Crystal record: FeIn2TiO6 (P-6m2)

This crystal was built from CoIn2TiO6 (P-6m2; itself made from InFeO3 by substitution) by replacing Co by Fe.

Method
Structure relaxed by LDA in the program VASP. Relaxed separately: the machine-learned potential PET-OMat-S.

Computing times, on virtual CPUs of a shared server
Method | k-points | One run
LDA (VASP) | 10×10×3 | 3.6 min on 2 CPUs
PET-OMat-S | n/a | under 1 s on 1 CPU
One run is the wall time to compute the 10-atom cell from scratch, at fixed geometry with those k-points, plus any analysis of its bands, orbitals and charges, which differs between methods.

A machine-learned potential finds that this structure, once disturbed, distorts and gains at least 6 meV per atom. The density of states is a broadened average over interpolated bands, and can be 20% or more from the value at the Fermi level itself. LDA often misses the gap of magnetic compounds like this one. The spins were started parallel, and another order may lie lower.

Structure
Hexagonal, P-6m2 (No. 187), with a = 3.296 Å, c = 11.928 Å
O 1f (2/3, 1/3, 1/2), 1e (2/3, 1/3, 0), 2h (1/3, 2/3, 0.1609), 2g (0, 0, 0.3360)
Ti 1b (0, 0, 1/2)
Fe 1c (1/3, 2/3, 0)
In 2i (2/3, 1/3, 0.2401)

Properties
Property | LDA | PET-OMat-S
Formation energy (eV/atom) | −2.163 | n/a
Spin moment per atom (μB) | 0.23 | n/a
Volume per atom (Å³) | 11.22 | 12.43
Bulk modulus (GPa) | n/a | 144
Density of states at E_F (states/eV per atom) | 0.47 | n/a

It has no band gap in LDA, and the states at the Fermi level are mainly Fe d. Local-orbital PBEsol in the program SIESTA disagrees on the spin moment per atom, giving 0.46 μB.

Stability
At 0 K, PET-OMat-S finds it unstable, with imaginary vibration in a supercell of 40 atoms (down to 421i cm⁻¹).